Relaxed structures: La2Pd4InGe3

One point defect at a time was put into La2Pd4InGe3: Ge vacancy (4-fold site); Pd-on-Ge antisite (4-fold site). The perfect cell has 30 atoms. Its lattice was held, and the atoms relaxed.

A neutral Ge vacancy (4-fold site) in La2Pd4InGe3 (P-4m2), 30-atom cell, relaxed in r2SCAN:
{"group": "C222", "cell": {"a": 6.187, "b": 18.562, "c": 10.553}, "sites": [["Ge", "4h", 0, 0.3304, 0.5], ["Ge", "4k", 0.25, 0.25, 0.1263], ["Ge", "8l", 0.245, 0.0834, 0.8804], ["In", "2c", 0, 0.5, 0.5], ["In", "4h", 0, 0.1586, 0.5], ["La", "4k", 0.25, 0.25, 0.7553], ["La", "8l", 0.2491, 0.0832, 0.2377], ["Pd", "2a", 0, 0, 0], ["Pd", "2b", 0, 0.5, 0], ["Pd", "4g", 0, 0.1697, 0], ["Pd", "4g", 0, 0.3341, 0], ["Pd", "4k", 0.25, 0.25, 0.3623], ["Pd", "8l", 0.2283, 0.4122, 0.6499]]}

A neutral Ge vacancy (4-fold site) in La2Pd4InGe3 (P-4m2), 30-atom cell, relaxed in PBEsol:
{"group": "C222", "cell": {"a": 6.127, "b": 18.384, "c": 10.481}, "sites": [["Ge", "4h", 0, 0.3315, 0.5], ["Ge", "4k", 0.25, 0.25, 0.1294], ["Ge", "8l", 0.2448, 0.0841, 0.8813], ["In", "2c", 0, 0.5, 0.5], ["In", "4h", 0, 0.1571, 0.5], ["La", "4k", 0.25, 0.25, 0.7524], ["La", "8l", 0.2491, 0.083, 0.2373], ["Pd", "2a", 0, 0, 0], ["Pd", "2b", 0, 0.5, 0], ["Pd", "4g", 0, 0.1708, 0], ["Pd", "4g", 0, 0.333, 0], ["Pd", "4k", 0.25, 0.25, 0.3646], ["Pd", "8l", 0.2286, 0.4131, 0.6513]]}

A neutral Pd-on-Ge antisite (4-fold site) in La2Pd4InGe3 (P-4m2), 30-atom cell, relaxed in r2SCAN:
{"group": "C222", "cell": {"a": 6.187, "b": 18.562, "c": 10.553}, "sites": [["Ge", "4h", 0, 0.3331, 0.5], ["Ge", "4k", 0.25, 0.25, 0.1334], ["Ge", "8l", 0.2461, 0.0858, 0.8846], ["In", "2c", 0, 0.5, 0.5], ["In", "4h", 0, 0.1539, 0.5], ["La", "4k", 0.25, 0.25, 0.7496], ["La", "8l", 0.2472, 0.0823, 0.2382], ["Pd", "2a", 0, 0, 0], ["Pd", "2b", 0, 0.5, 0], ["Pd", "2d", 0, 0, 0.5], ["Pd", "4g", 0, 0.1724, 0], ["Pd", "4g", 0, 0.3314, 0], ["Pd", "4k", 0.25, 0.25, 0.3712], ["Pd", "8l", 0.2265, 0.414, 0.6547]]}

A neutral Pd-on-Ge antisite (4-fold site) in La2Pd4InGe3 (P-4m2), 30-atom cell, relaxed in PBEsol:
{"group": "C222", "cell": {"a": 6.127, "b": 18.384, "c": 10.481}, "sites": [["Ge", "4h", 0, 0.3336, 0.5], ["Ge", "4k", 0.25, 0.25, 0.1349], ["Ge", "8l", 0.2463, 0.086, 0.8845], ["In", "2c", 0, 0.5, 0.5], ["In", "4h", 0, 0.1538, 0.5], ["La", "4k", 0.25, 0.25, 0.7483], ["La", "8l", 0.2468, 0.0819, 0.2387], ["Pd", "2a", 0, 0, 0], ["Pd", "2b", 0, 0.5, 0], ["Pd", "2d", 0, 0, 0.5], ["Pd", "4g", 0, 0.1727, 0], ["Pd", "4g", 0, 0.3307, 0], ["Pd", "4k", 0.25, 0.25, 0.3714], ["Pd", "8l", 0.2268, 0.4143, 0.6552]]}
